Crystal record: InLu3O6 (Pm)

InLu3O6 was built from GaAl3O6 (Pm; itself made from Al2O3 by substitution) by replacing Ga by In, then replacing Al by Lu.

r2SCAN: meta-GGA DFT (VASP), gave the structure
HSE06@PBE: hybrid DFT (GPAW), at the r2SCAN geometry
PBE: plane-wave DFT (GPAW), relaxed for itself
SevenNet-0: machine-learned potential, relaxed for itself

Computing times, on virtual CPUs of a shared server
Method | k-points | One run
r2SCAN (VASP) | 5×8×4 | not given
r2SCAN (GPAW) | 5×8×4 | 12 min on 8 CPUs
PBE (GPAW) | 5×8×4 | 4.6 min on 8 CPUs
rSCAN (GPAW) | 5×8×4 | 11 min on 8 CPUs
HSE06@PBE (GPAW) | 3×5×2 | 6 min on 4 CPUs
SevenNet-0 | n/a | under 1 s on 1 CPU
One run is the wall time to compute the 10-atom cell from scratch, at fixed geometry with those k-points, plus any analysis of its bands, orbitals and charges, which differs between methods.

The cell's proportions changed by 25% as it relaxed.

The crystal is monoclinic (Pm). Its primitive cell in extended XYZ format, in Å:
10
Lattice="6.2175 0 -0.0065 0 3.6045 0 -2.0635 0 6.275" pbc="T T T"
O 4.137 0 5.515
O 2.089 0 1.68
O -0.005 0 3.586
O 1.052 1.802 5.486
O 5.169 1.802 1.63
O 3.131 1.802 3.634
Lu 4.139 0 2.792
Lu 0.01 0 5.801
Lu 1.049 1.802 2.818
In 3.118 1.802 5.813

In has 5 O at 2.09 to 2.18 Å.

Property | Method and value
Band gap (eV) | r2SCAN gives 2.59, HSE06@PBE gives 3.99, PBE gives 2.08
Formation energy (eV/atom) | r2SCAN gives −3.280, PBE gives −2.921, SevenNet-0 gives −3.105
Volume per atom (Å³) | r2SCAN gives 14.06, PBE gives 14.35, SevenNet-0 gives 14.12
Bulk modulus (GPa) | SevenNet-0 gives 145
Harmonic-mean electron mass (m_e) | r2SCAN gives 0.386, PBE gives 0.361

In r2SCAN the gap is direct; the valence edge is mainly O p and Lu f; the conduction edge is mainly In s, O s and O p.

At 0 K, SevenNet-0 finds no imaginary vibration in a supercell of 80 atoms.